Relaxed structures: HfMgZn4

Biaxial strain was applied to HfMgZn4 in the (001) plane. Positive strain is tensile. The atoms and the rest of the lattice relaxed, so that the only stress is the imposed one.

HfMgZn4 (Pmma), relaxed in PBE (VASP):
{"group": "Pmma", "cell": {"a": 5.258, "b": 5.186, "c": 7.295}, "sites": [["Hf", "2f", 0.25, 0.5, 0.378], ["Mg", "2e", 0.25, 0, 0.1227], ["Zn", "2b", 0, 0.5, 0], ["Zn", "2c", 0, 0, 0.5], ["Zn", "4k", 0.25, 0.2552, 0.7448]]}

HfMgZn4 (Pmma), -0.75% biaxial strain in the (001) plane, relaxed in PBE (VASP):
{"group": "Pmma", "cell": {"a": 5.219, "b": 5.147, "c": 7.334}, "sites": [["Hf", "2f", 0.25, 0.5, 0.3778], ["Mg", "2e", 0.25, 0, 0.1229], ["Zn", "2b", 0, 0.5, 0], ["Zn", "2c", 0, 0, 0.5], ["Zn", "4k", 0.25, 0.255, 0.7451]]}

HfMgZn4 (Pmma), +0.75% biaxial strain in the (001) plane, relaxed in PBE (VASP):
{"group": "Pmma", "cell": {"a": 5.298, "b": 5.224, "c": 7.258}, "sites": [["Hf", "2f", 0.25, 0.5, 0.3783], ["Mg", "2e", 0.25, 0, 0.1226], ["Zn", "2b", 0, 0.5, 0], ["Zn", "2c", 0, 0, 0.5], ["Zn", "4k", 0.25, 0.2555, 0.7445]]}

HfMgZn4 (Pmma), +1.5% biaxial strain in the (001) plane, relaxed in PBE (VASP):
{"group": "Pmma", "cell": {"a": 5.337, "b": 5.263, "c": 7.223}, "sites": [["Hf", "2f", 0.25, 0.5, 0.3786], ["Mg", "2e", 0.25, 0, 0.1225], ["Zn", "2b", 0, 0.5, 0], ["Zn", "2c", 0, 0, 0.5], ["Zn", "4k", 0.25, 0.2559, 0.7442]]}

HfMgZn4 (Pmma), +1.5% biaxial strain in the (001) plane, other dimensions held, relaxed in PBE (VASP):
{"group": "Pmma", "cell": {"a": 5.337, "b": 5.263, "c": 7.295}, "sites": [["Hf", "2f", 0.25, 0.5, 0.3789], ["Mg", "2e", 0.25, 0, 0.1229], ["Zn", "2b", 0, 0.5, 0], ["Zn", "2c", 0, 0, 0.5], ["Zn", "4k", 0.25, 0.2563, 0.7436]]}
